Relaxed structures: SnSiO4

Films of SnSiO4 with (100) faces were cut to different thicknesses. Each has the bulk's composition, and bare surfaces. Indices refer to the conventional cell of the ordered crystal (P-421m). The in-plane lattice was held at the bulk's, and all atoms relaxed.

SnSiO4 (P-421m), relaxed in LDA (VASP):
{"group": "P-42_1m", "cell": {"a": 4.436, "c": 5.913}, "sites": [["O", "4e", 0.1815, 0.6815, 0.1539], ["O", "4e", 0.2047, 0.7047, 0.5984], ["Si", "2c", 0, 0.5, 0.3868], ["Sn", "2c", 0, 0.5, 0.8656]]}

The (100) surface of SnSiO4 (P-421m), 4.4 Å film, relaxed in LDA (VASP):
12
Lattice="4.4359 0 0 0 5.9132 0 0 0 17.0338" pbc="T T F"
O 3.044 3.085 6.521
O 3.043 5.784 6.52
Si 2.602 4.434 7.306
Sn 2.796 1.477 7.56
O 0.983 4.433 7.56
O 0.84 1.477 8.116
O 3.058 4.436 8.918
O 3.201 1.48 9.474
Sn 0.578 4.436 9.473
Si 0.384 1.479 9.727
O 0.825 0.129 10.514
O 0.826 2.828 10.513

The (100) surface of SnSiO4 (P-421m), 6.7 Å film, relaxed in LDA (VASP):
18
Lattice="4.4359 0 0 0 5.9132 0 0 0 19.2518" pbc="T T F"
O 2.705 2.481 6.398
O 3.022 4.982 6.59
Sn 2.266 0.776 7.304
Si 2.348 3.685 7.511
O 1.298 4.985 8.127
O 1.18 2.325 8.261
O 3.571 0.893 8.831
O 3.475 3.519 8.792
Si 0 2.226 9.626
Sn 0 5.136 9.626
O 0.865 0.893 10.421
O 0.961 3.519 10.46
O 3.256 2.325 10.991
O 3.138 4.985 11.125
Si 2.088 3.685 11.74
Sn 2.17 0.776 11.947
O 1.414 4.982 12.662
O 1.731 2.481 12.854

The (100) surface of SnSiO4 (P-421m), 8.9 Å film, relaxed in LDA (VASP):
24
Lattice="4.4359 0 0 0 5.9132 0 0 0 21.4698" pbc="T T F"
O 2.732 2.509 6.388
O 3.086 5.013 6.591
Sn 2.322 0.803 7.308
Si 2.403 3.715 7.502
O 1.345 5.005 8.11
O 1.237 2.334 8.279
O 3.61 0.916 8.848
O 3.532 3.533 8.77
Si 0.052 2.265 9.626
Sn 0.057 5.136 9.622
O 0.837 0.905 10.457
O 0.967 3.539 10.501
O 3.185 2.374 10.969
O 3.055 5.008 11.013
Sn 2.275 0.778 11.848
Si 2.27 3.649 11.844
O 1.392 4.997 12.622
O 1.314 2.38 12.699
O 3.455 3.579 13.191
O 3.563 0.908 13.36
Si 0.185 2.198 13.967
Sn 0.104 5.11 14.162
O 0.868 0.9 14.879
O 0.514 3.404 15.082
